Crystal record: Rb2ScInBr6 (R-3)

This crystal was derived from K2ScInBr6 (R3) by replacing K by Rb.

Method
Our DFT code relaxed the cell in r2SCAN, with our DFT code's soft PAW datasets, plane waves to 500 eV, Gaussian smearing of 0.02 eV. That geometry also served for the hybrid HSE06 (VASP). A copy was also relaxed with PBEsol (our DFT code).

Computing times, on virtual CPUs of a shared AMD EPYC server
Method | k-points | One run
r2SCAN (our DFT code) | 4×4×4 | 54 s on 1 CPU
PBEsol (our DFT code) | 4×4×4 | 22 s on 1 CPU
r2SCAN (our DFT code, second run) | 4×4×4 | 63 s on 2 CPUs
HSE06 (VASP) | 2×2×2 | not given
HSEsol+SOC (our DFT code) | 2×2×2 | 1.9 min on 2 CPUs
One run is the wall time to compute the 10-atom cell from scratch, at fixed geometry with those k-points, plus any analysis of its bands, orbitals and charges, which differs between methods.

An atom moved by 1.0 Å as the cell relaxed, so its bonds may not be those that it was built with. The formation energy's elemental references include the Br2 molecule.

Properties
Property | r2SCAN | HSE06 | PBEsol
Band gap (eV) | 2.59 | 3.36 | 2.21
Formation energy (eV/atom) | −1.863 | n/a | −1.663
Volume per atom (Å³) | 36.75 | n/a | 35.41
Mean static permittivity | 12.9 | n/a | 12.9
Mean electronic permittivity | 3.55 | n/a | 3.96
Highest TO phonon at Γ (cm⁻¹) | 221 | n/a | 222

In r2SCAN the gap is direct; the valence edge is mainly Br p and In s; the conduction edge is mainly Sc d.

Stability
At 0 K, r2SCAN finds no imaginary vibration at the zone centre, though PBEsol finds almost no stiffness against one strain.

Structure
data_Rb2ScInBr6
_symmetry_space_group_name_H-M 'R-3'
_symmetry_Int_Tables_number 148
_cell_length_a 8.275
_cell_length_b 8.275
_cell_length_c 18.591
_cell_angle_alpha 90
_cell_angle_beta 90
_cell_angle_gamma 120
loop_
_atom_site_label
_atom_site_fract_x
_atom_site_fract_y
_atom_site_fract_z
Rb1 0 0 0.2411
Sc1 0 0 0
Br1 0.2274 0.2886 0.0821
In1 0 0 0.5

Rb has 6 Br at 3.47 to 3.67 Å; Sc has 6 Br at 2.66 Å; In has 6 Br at 3.21 Å.